Monoclinic BeCdHgS3 from first principles

BeCdHgS3 was built from BeCdHgTe3 (Cm; itself made from CdTe by substitution) by replacing Te by S.

The geometry is from r2SCAN (our DFT code, 500 eV cutoff) under symmetry constraints. Single-point runs followed with the hybrid HSE06 (our DFT code).

Computing times, on virtual CPUs of a shared AMD EPYC server
Method | k-points | One run
r2SCAN (our DFT code) | 7×7×5 | 61 s on 1 CPU
HSE06 (our DFT code) | 4×4×3 | 52 s on 1 CPU
HISS (our DFT code) | 4×4×3 | 57 s on 1 CPU
One run is the wall time to compute the 6-atom cell from scratch, at fixed geometry with those k-points, plus any analysis of its bands, orbitals and charges, which differs between methods.

Spin-orbit coupling is left out of the properties listed below, though the crystal holds Hg. The formation energy's elemental references include the S8 molecule. For the thermal conductivity, force constants were fitted to randomly displaced supercells, with k-meshes of their own, for the phonons' Boltzmann equation with three-phonon, four-phonon and isotope scattering. The crystal is perfect, ordered and at its 0 K volume, and conduction and scattering by electrons are left out. With r2SCAN or PBEsol, half of about 90 measured crystals came within a fifth and nine in ten within a factor of 2, not counting the softest and most anharmonic, for which no value is given. Heat that tunnels between modes is added, by Wigner's formula. A random alloy can conduct several times less than an ordered one, and tens of times less if its masses differ widely. A learned potential lacks long-range dipole forces, and is typically 10 to 25% from DFT.

data_BeCdHgS3
_symmetry_space_group_name_H-M 'Cm'
_symmetry_Int_Tables_number 8
_cell_length_a 12.995
_cell_length_b 3.844
_cell_length_c 5.669
_cell_angle_alpha 90
_cell_angle_beta 115.71
_cell_angle_gamma 90
loop_
_atom_site_label
_atom_site_fract_x
_atom_site_fract_y
_atom_site_fract_z
Be1 0.6671 0 0.6608
Cd1 0.0071 0 0.0053
S1 0.52 0 0.3051
S2 0.1652 0 0.8562
S3 0.8161 0 0.6065
Hg1 0.3245 0 0.3161

At 0 K, r2SCAN finds no imaginary vibration at the zone centre.

Band gap (eV): r2SCAN gives 1.49, HSE06 gives 2.07
Formation energy (eV/atom): r2SCAN gives −0.714
Volume per atom (Å³): r2SCAN gives 21.26
Mean lattice thermal conductivity at 300 K (W/(m K)): r2SCAN gives 2.38

In r2SCAN the gap is direct; the valence edge is mainly S p; the conduction edge is mainly Hg s, S s and Cd s. LDA in the program GPAW disagrees on the band gap, giving 0.92 eV.